Relaxed structures: Pb2RuTaO6

A uniaxial stress strained Pb2RuTaO6 along [001]. Positive strain is tensile. Indices refer to the conventional cell of the ordered crystal (P4/mmm). The atoms and the rest of the lattice relaxed, so that the only stress is the imposed one.

Pb2RuTaO6 (P4/mmm), -1% uniaxial strain along [001], spin-polarized, relaxed in PBEsol (VASP):
{"group": "P4/mmm", "cell": {"a": 4.011, "c": 7.877}, "sites": [["O", "2e", 0, 0.5, 0.5], ["O", "2f", 0, 0.5, 0], ["O", "2g", 0, 0, 0.2529], ["Pb", "2h", 0.5, 0.5, 0.221], ["Ru", "1a", 0, 0, 0], ["Ta", "1b", 0, 0, 0.5]]}

Pb2RuTaO6 (P4/mmm), +1% uniaxial strain along [001], spin-polarized, relaxed in PBEsol (VASP):
{"group": "P4/mmm", "cell": {"a": 3.994, "c": 8.037}, "sites": [["O", "2e", 0, 0.5, 0.5], ["O", "2f", 0, 0.5, 0], ["O", "2g", 0, 0, 0.2538], ["Pb", "2h", 0.5, 0.5, 0.219], ["Ru", "1a", 0, 0, 0], ["Ta", "1b", 0, 0, 0.5]]}

Pb2RuTaO6 (P4/mmm), +2% uniaxial strain along [001], spin-polarized, relaxed in PBEsol (VASP):
{"group": "P4/mmm", "cell": {"a": 3.987, "c": 8.116}, "sites": [["O", "2e", 0, 0.5, 0.5], ["O", "2f", 0, 0.5, 0], ["O", "2g", 0, 0, 0.2542], ["Pb", "2h", 0.5, 0.5, 0.218], ["Ru", "1a", 0, 0, 0], ["Ta", "1b", 0, 0, 0.5]]}

Pb2RuTaO6 (P4/mmm), +2% uniaxial strain along [001], other dimensions held, spin-polarized, relaxed in PBEsol (VASP):
{"group": "P4/mmm", "cell": {"a": 4.002, "c": 8.116}, "sites": [["O", "2e", 0, 0.5, 0.5], ["O", "2f", 0, 0.5, 0], ["O", "2g", 0, 0, 0.2543], ["Pb", "2h", 0.5, 0.5, 0.2179], ["Ru", "1a", 0, 0, 0], ["Ta", "1b", 0, 0, 0.5]]}
